Computed properties of Cr2TaNbSe8 (Pm)

Cr2TaNbSe8 was derived from CrTaSe4 (Pmn21; itself made from WTe2 by substitution) by replacing 50% of the Ta by Nb in an ordered pattern.

How was it computed?
rev-vdW-DF2: plane-wave DFT (VASP), gave the structure
MS2: meta-GGA DFT (GPAW), at the rev-vdW-DF2 geometry
LDA: plane-wave DFT (GPAW), at the rev-vdW-DF2 geometry

Computing times, on virtual CPUs of a shared server
Method | k-points | One run
rev-vdW-DF2 (VASP) | 9×6×3 | not given
LDA (GPAW) | 9×6×3 | 5.9 min on 8 CPUs
MS2 (GPAW) | 9×6×3 | 12 min on 8 CPUs
One run is the wall time to compute the 12-atom cell from scratch, at fixed geometry with those k-points, plus any analysis of its bands, orbitals and charges, which differs between methods.

The density of states is a broadened average over interpolated bands, and can be 20% or more from the value at the Fermi level itself. The spins were started parallel, and another order may lie lower.

Where are the atoms?
data_Cr2TaNbSe8
_symmetry_space_group_name_H-M 'Pm'
_symmetry_Int_Tables_number 6
_cell_length_a 5.945
_cell_length_b 3.483
_cell_length_c 12.482
_cell_angle_alpha 90
_cell_angle_beta 90.07
_cell_angle_gamma 90
loop_
_atom_site_label
_atom_site_fract_x
_atom_site_fract_y
_atom_site_fract_z
Cr1 0.4116 0.5 0.0076
Cr2 0.5914 0 0.5077
Se1 0.7409 0.5 0.8813
Se2 0.2604 0 0.3814
Se3 0.7376 0.5 0.3789
Se4 0.2601 0 0.8801
Se5 0.9072 0 0.6405
Se6 0.0929 0.5 0.1393
Se7 0.574 0 0.1293
Se8 0.428 0.5 0.6285
Nb1 0.0692 0.5 0.5078
Ta1 0.9267 0 0.0081

What does the calculation predict?
Property | rev-vdW-DF2 | MS2 | LDA
Formation energy (eV/atom) | −0.635 | n/a | n/a
Spin moment per atom (μB) | 0.42 | 0.47 | 0.40
Volume per atom (Å³) | 21.54 | n/a | n/a
Density of states within 0.4 eV of E_F (states/eV per atom) | 0.42 | 0.28 | 0.47

It has no band gap in rev-vdW-DF2, and the states at the Fermi level are mainly Cr d and Se p.